Relaxed structures: Ca2Pt3NiSi4

One point defect at a time was put into Ca2Pt3NiSi4: Si vacancy (site 2 of 3); Si interstitial. The perfect cell has 30 atoms. Its lattice was held, and the atoms relaxed.

Ca2Pt3NiSi4 (P-4m2), relaxed in r2SCAN:
{"group": "P-4m2", "cell": {"a": 4.131, "c": 9.895}, "sites": [["Ca", "2g", 0, 0.5, 0.7515], ["Ni", "1a", 0, 0, 0], ["Pt", "1b", 0.5, 0.5, 0], ["Pt", "2g", 0, 0.5, 0.3703], ["Si", "1c", 0.5, 0.5, 0.5], ["Si", "1d", 0, 0, 0.5], ["Si", "2g", 0, 0.5, 0.1245]]}

Ca2Pt3NiSi4 (P-4m2), relaxed in PBEsol:
{"group": "P-4m2", "cell": {"a": 4.109, "c": 9.864}, "sites": [["Ca", "2g", 0, 0.5, 0.7518], ["Ni", "1a", 0, 0, 0], ["Pt", "1b", 0.5, 0.5, 0], ["Pt", "2g", 0, 0.5, 0.3698], ["Si", "1c", 0.5, 0.5, 0.5], ["Si", "1d", 0, 0, 0.5], ["Si", "2g", 0, 0.5, 0.125]]}

A neutral Si vacancy (site 2 of 3) in Ca2Pt3NiSi4 (P-4m2), 30-atom cell, relaxed in r2SCAN:
{"group": "C222", "cell": {"a": 5.842, "b": 17.525, "c": 9.895}, "sites": [["Ca", "4k", 0.25, 0.25, 0.7554], ["Ca", "8l", 0.2491, 0.0818, 0.2549], ["Ni", "2a", 0, 0, 0], ["Ni", "4g", 0, 0.3368, 0], ["Pt", "2b", 0, 0.5, 0], ["Pt", "4g", 0, 0.1642, 0], ["Pt", "4k", 0.25, 0.25, 0.366], ["Pt", "8l", 0.2469, 0.4145, 0.6267], ["Si", "2c", 0, 0.5, 0.5], ["Si", "4h", 0, 0.1658, 0.5], ["Si", "4h", 0, 0.3303, 0.5], ["Si", "4k", 0.25, 0.25, 0.1197], ["Si", "8l", 0.2478, 0.081, 0.8714]]}

A neutral Si vacancy (site 2 of 3) in Ca2Pt3NiSi4 (P-4m2), 30-atom cell, relaxed in PBEsol:
{"group": "C222", "cell": {"a": 5.811, "b": 17.432, "c": 9.864}, "sites": [["Ca", "4k", 0.25, 0.25, 0.7541], ["Ca", "8l", 0.2493, 0.4178, 0.2534], ["Ni", "2a", 0, 0, 0], ["Ni", "4g", 0, 0.3362, 0], ["Pt", "2b", 0, 0.5, 0], ["Pt", "4g", 0, 0.1645, 0], ["Pt", "4k", 0.25, 0.25, 0.3673], ["Pt", "8l", 0.2496, 0.084, 0.6268], ["Si", "2c", 0, 0.5, 0.5], ["Si", "4h", 0, 0.1655, 0.5], ["Si", "4h", 0, 0.332, 0.5], ["Si", "4k", 0.25, 0.25, 0.1214], ["Si", "8l", 0.2477, 0.0813, 0.8711]]}

A neutral Si interstitial in Ca2Pt3NiSi4 (P-4m2), 30-atom cell, relaxed in r2SCAN:
31
Lattice="4.1307 4.1307 0 -8.2614 4.1307 0 0 0 9.8946" pbc="T T T"
Pt -2.113 2.116 0.085
Pt 1.916 2.146 0.08
Ni -8.245 4.137 0.062
Ni -0.021 4.166 0.06
Pt -2.147 6.047 0.095
Si -3.914 4.08 0.207
Si -6.163 4.117 1.261
Si 2.037 4.183 1.273
Si -1.848 4.096 1.489
Ca 0.031 2.034 2.539
Ca -4.121 6.179 2.5
Ca -4.116 2.108 2.576
Pt -6.193 4.131 3.707
Pt 2.101 4.113 3.662
Pt -2.055 4.139 3.847
Si -2.043 2.004 4.977
Si 2.077 2.078 4.964
Si 0.093 4.159 4.974
Si -2.103 6.239 5.026
Si -4.149 8.208 4.978
Si -4.165 4.17 5.051
Pt 0.025 2.048 6.228
Pt -4.109 2.102 6.242
Pt -4.191 6.194 6.317
Ca -1.759 4.114 7.355
Ca -6.526 4.12 7.51
Ca 2.042 4.151 7.506
Ni -4.123 4.143 7.902
Si -0.079 2.075 8.715
Si -0.042 6.13 8.68
Si -4.253 6.26 8.759

A neutral Si interstitial in Ca2Pt3NiSi4 (P-4m2), 30-atom cell, relaxed in PBEsol:
31
Lattice="4.1087 4.1087 0 -8.2174 4.1087 0 0 0 9.8645" pbc="T T T"
Ni 0.004 0.017 0.064
Pt -2.098 2.111 0.083
Pt 1.91 2.123 0.082
Ni -0.015 4.134 0.053
Pt -2.129 6.019 0.092
Si -3.904 4.057 0.224
Si -6.151 4.088 1.264
Si 2.025 4.161 1.271
Si -1.822 4.078 1.489
Ca 0.03 2.023 2.531
Ca -4.104 6.142 2.491
Ca -4.091 2.1 2.566
Pt 2.088 4.092 3.647
Pt -6.165 4.105 3.689
Pt -2.044 4.121 3.831
Si -6.151 6.172 4.943
Si -2.03 1.998 4.961
Si -4.144 4.146 5.028
Si 0.089 4.138 4.961
Si -2.09 6.205 5.018
Si -4.127 8.166 4.963
Pt 0.027 2.038 6.213
Pt -4.083 2.094 6.23
Pt -4.171 6.158 6.302
Ca -1.747 4.092 7.33
Ca -6.491 4.096 7.483
Ca 2.032 4.13 7.482
Ni -4.098 4.122 7.89
Si -0.041 6.083 8.65
Si -0.076 2.064 8.674
Si -4.229 6.243 8.73
